Crystal record: Ba2Ca2Hg4BiSb3 (Cm)

This crystal was modelled from BaCaAu2Sb2 (P-3m1) by replacing 25% of the Sb by Bi in an ordered pattern, then replacing Au by Hg.

How was it computed?
We optimised the atoms and lattice with plane-wave PBEsol in VASP, keeping the symmetry. For comparison we relaxed it with the machine-learned potential PET-MAD-S 1.6.

Computing times, on virtual CPUs of a shared Intel Xeon server
Method | k-points | One run
PBEsol (VASP) | 7×5×7 | 3 min on 16 CPUs
r2SCAN (VASP) | 7×5×7 | 5.6 min on 12 CPUs
HSE06 (VASP) | 4×3×4 | 66 min on 16 CPUs
PET-MAD-S 1.6 | n/a | under 1 s on 1 CPU
One run is the wall time to compute the 12-atom cell from scratch, at fixed geometry with those k-points, plus any analysis of its bands, orbitals and charges, which differs between methods.

The cell's proportions changed by 25% as it relaxed. The density of states is a broadened average over interpolated bands, and can be 20% or more from the value at the Fermi level itself.

Where are the atoms?
data_Ba2Ca2Hg4BiSb3
_symmetry_space_group_name_H-M 'Cm'
_symmetry_Int_Tables_number 8
_cell_length_a 17.992
_cell_length_b 4.794
_cell_length_c 9.473
_cell_angle_alpha 90
_cell_angle_beta 119.2
_cell_angle_gamma 90
loop_
_atom_site_label
_atom_site_fract_x
_atom_site_fract_y
_atom_site_fract_z
Ca1 0.2497 0 0.2542
Ca2 0.7487 0 0.7422
Bi1 0.8715 0 0.2022
Sb1 0.3668 0 0.7012
Sb2 0.1347 0 0.8033
Sb3 0.6319 0 0.2987
Ba1 0.0011 0 0.9937
Ba2 0.5016 0 0.5129
Hg1 0.6648 0 0.0059
Hg2 0.1572 0 0.4976
Hg3 0.3355 0 0.99
Hg4 0.8367 0 0.4981

What does the calculation predict?
Property | Method and value
Formation energy (eV/atom) | PBEsol gives −0.656, PET-MAD-S 1.6 gives −0.699
Volume per atom (Å³) | PBEsol gives 29.72, PET-MAD-S 1.6 gives 31.39
Bulk modulus (GPa) | PET-MAD-S 1.6 gives 33
Density of states within 0.4 eV of E_F (states/eV per atom) | PBEsol gives 0.35

It has no band gap in PBEsol.

What is known of its stability?
At 0 K, PET-MAD-S 1.6 finds a vibration that is very soft or unstable.